Crystal record: Al5N2Sb2As (C2)

This crystal was modelled from Ga5N2As3 (C2; itself made from GaAs by substitution) by replacing 66.7% of the As by Sb in an ordered pattern, then replacing Ga by Al.

Structure relaxed by PBEsol in the program VASP. Also run on that structure: r2SCAN (VASP). Relaxed separately: the machine-learned potential PET-MAD-S 1.6.

Computing times, on virtual CPUs of a shared server
Method | k-points | One run
PBEsol (VASP) | 8×8×6 | 3.5 min on 2 CPUs
r2SCAN (VASP) | 8×8×6 | 3.4 min on 6 CPUs
PET-MAD-S 1.6 | n/a | under 1 s on 1 CPU
One run is the wall time to compute the 10-atom cell from scratch, at fixed geometry with those k-points, plus any analysis of its bands, orbitals and charges, which differs between methods.

The crystal is monoclinic, C2 (No. 5), with a = 11.706 Å, b = 5.200 Å, c = 8.364 Å, β = 133.8°. Its sites are N 4c (0.1997, 0.350, 0.579); Al 4c (0.1571, 0.111, 0.365), 4c (0.2060, 0.666, 0.156), 2b (0, 0.461, 1/2); Sb 4c (0.4120, 0.346, 0.225); As 2a (0, 0.341, 0).

Band gap (eV): PBEsol gives 0.06, r2SCAN gives 0.37
Formation energy (eV/atom): PBEsol gives −0.473, PET-MAD-S 1.6 gives −0.525
Volume per atom (Å³): PBEsol gives 18.37, PET-MAD-S 1.6 gives 18.45
Bulk modulus (GPa): PET-MAD-S 1.6 gives 89

At 0 K, PET-MAD-S 1.6 finds no imaginary vibration in a supercell of 80 atoms.